Crystal record: Mg2CdZnSO3 (Pm)

This crystal was built from Mg2CdZnO4 (Pm; itself made from ZnO by substitution) by replacing 25% of the O by S in an ordered pattern.

Method
The geometry is from PBEsol (VASP, 520 eV cutoff) under symmetry constraints. Single-point runs followed with r2SCAN (VASP).

Computing times, on virtual CPUs of a shared Intel Xeon server
Method | k-points | One run
PBEsol (VASP) | 5×8×4 | 89 s on 1 CPU
r2SCAN (VASP) | 5×8×4 | 4.5 min on 2 CPUs
One run is the wall time to compute the 8-atom cell from scratch, at fixed geometry with those k-points, plus any analysis of its bands, orbitals and charges, which differs between methods.

The formation energy's elemental references include the S8 molecule.

Structure
The crystal is monoclinic (Pm). Its primitive cell in fractional coordinates:
a, b, c = 5.65, 3.512, 5.979 Å; α, β, γ = 90°, 90.46°, 90°
S 0.8663 0.5 0.3272
O 0.367 0 0.1754
O 0.9198 0 0.8265
O 0.3702 0.5 0.6581
Mg 0.4278 0.5 0.3305
Mg 0.0263 0.5 0.707
Zn 0.0187 0 0.1423
Cd 0.5252 0 0.8331

Mg has 3 O at 1.97 to 2.01 and 1 S at 2.44 to 2.48 Å; Zn has 2 O at 1.97 to 1.98 and 2 S at 2.25 Å; Cd has 4 O at 2.22 to 2.24 Å.

Properties
Property | PBEsol | r2SCAN
Band gap (eV) | 0.69 | 1.23
Formation energy (eV/atom) | −1.718 | n/a
Volume per atom (Å³) | 14.83 | n/a
Bulk modulus (GPa) | 99 | n/a
Harmonic-mean electron mass (m_e) | 0.222 | 0.270
Harmonic-mean hole mass (m_e) | 0.52 | 0.60
Shear modulus (GPa) | 28 | n/a
Debye temperature from elasticity (K) | 348 | n/a

In PBEsol the gap is direct; the valence edge is mainly S p.

Stability
At 0 K, PBEsol finds no imaginary vibration at the zone centre. Its PBEsol energy of mixing from Mg2CdZnO4 and Mg2CdZnS4 in the Pm structure is +19 meV/atom.